Relaxed structures: Li2PbPH

Superlattices of Li2PbPH and Li2CaPH were built with (001) interfaces. Each has n planes of Pb and then n of Ca, and n was varied. Indices refer to the conventional cell of the ordered crystal (Cmcm). Each stands free: its atoms and lattice relaxed, so the two kinds of layer share one in-plane lattice. The two pure crystals are given unstrained, in the same structure.

Li4CaPbP2H2 (Amm2), 1 + 1 superlattice, relaxed in PBEsol (VASP):
{"group": "Amm2", "cell": {"a": 7.269, "b": 3.931, "c": 10.619}, "sites": [["Ca", "2a", 0, 0, 0.4459], ["H", "4c", 0.1983, 0, 0.9909], ["Li", "4c", 0.1833, 0, 0.1623], ["Li", "4c", 0.3031, 0, 0.8363], ["P", "2a", 0, 0, 0.7249], ["P", "2b", 0.5, 0, 0.2706], ["Pb", "2b", 0.5, 0, 0.5797]]}

Li4CaPbP2H2 (C2/m), 2 + 2 superlattice, relaxed in PBEsol (VASP):
{"group": "C2/m", "cell": {"a": 10.541, "b": 3.914, "c": 14.635, "beta": 91.21}, "sites": [["Ca", "4i", 0.0608, 0.5, 0.1226], ["H", "2a", 0, 0, 0], ["H", "2c", 0, 0, 0.5], ["H", "4i", 0.0179, 0, 0.2183], ["Li", "4i", 0.1536, 0, 0.7847], ["Li", "4i", 0.1656, 0, 0.4687], ["Li", "4i", 0.1678, 0, 0.9696], ["Li", "4i", 0.1741, 0, 0.2724], ["P", "4i", 0.2201, 0.5, 0.8779], ["P", "4i", 0.2379, 0.5, 0.3716], ["Pb", "4i", 0.0627, 0.5, 0.6241]]}
